Tetragonal Cr3Pt2Pd5 from first principles

This crystal was derived from Fe3Pt2Ni5 (P4/mmm; itself made from NiFe by substitution) by replacing Ni by Pd, then replacing Fe by Cr.

VASP relaxed the cell in PBEsol, with PBE PAW potentials (Cr_pv, Pd, Pt), a 500 eV cutoff, Gaussian smearing of 0.1 eV. That geometry also served for r2SCAN (Quantum ESPRESSO). A copy was also relaxed with the machine-learned potential PET-OMat-S and optPBE-vdW (VASP).

Computing times, on virtual CPUs of a shared Intel Xeon server
Method | k-points | One run
PBEsol (VASP) | 12×12×2 | not given
optPBE-vdW (VASP) | 12×12×2 | not given
r2SCAN (Quantum ESPRESSO) | 12×12×2 | 68 min on 16 CPUs
PET-OMat-S | n/a | under 1 s on 1 CPU
PBEsol+DMFT (w2dynamics) | 14×14×2 | not given
One run is the wall time to compute the 10-atom cell from scratch, at fixed geometry with those k-points, plus any analysis of its bands, orbitals and charges, which differs between methods. DMFT's k-points and times are for primitive cells, which can have fewer atoms, and one run covers its bands and all the iterations of its loop.

optPBE-vdW is a nonlocal van der Waals functional whose exchange was fitted to molecular dimers. The density of states is a broadened average over interpolated bands, and can be 20% or more from the value at the Fermi level itself. The spins were started parallel, and another order may lie lower.

{"space_group": "P4/mmm (No. 123)", "abc_angstrom": [2.663, 2.663, 19.235], "angles": [90, 90, 90], "sites": [["Cr", "1a", 0, 0, 0], ["Cr", "2g", 0, 0, 0.4024], ["Pd", "2h", 0.5, 0.5, 0.093], ["Pd", "2h", 0.5, 0.5, 0.3105], ["Pd", "1d", 0.5, 0.5, 0.5], ["Pt", "2g", 0, 0, 0.2017]]}

Property | PBEsol | PET-OMat-S | r2SCAN | optPBE-vdW
Formation energy (eV/atom) | 0.029 | 0.019 | n/a | n/a
Spin moment per atom (μB) | 0.17 | n/a | 1.09 | 0.21
Volume per atom (Å³) | 13.64 | 14.21 | n/a | 14.40
Bulk modulus (GPa) | n/a | 159 | n/a | n/a
Density of states at E_F (states/eV per atom) | 1.04 | n/a | 0.96 | 1.10

It has no band gap in PBEsol, and the states at the Fermi level are mainly Cr d and Pd d. Dynamical mean-field theory (PBEsol+DMFT in w2dynamics; U = 4.5 eV and J = 0.7 eV on Cr d; U = 5.1 eV and J = 0.7 eV on Pd d) describes the paramagnet at 600 K. Such results depend on U and J. The paramagnet is a bad metal, in which d electrons of Cr scatter too strongly to form quasiparticles, so it has no mass enhancement. It has unscreened d moments of up to 3.7 μB.

At 0 K, PET-OMat-S finds no imaginary vibration at the zone centre. In PBEsol it is unstable against its elements.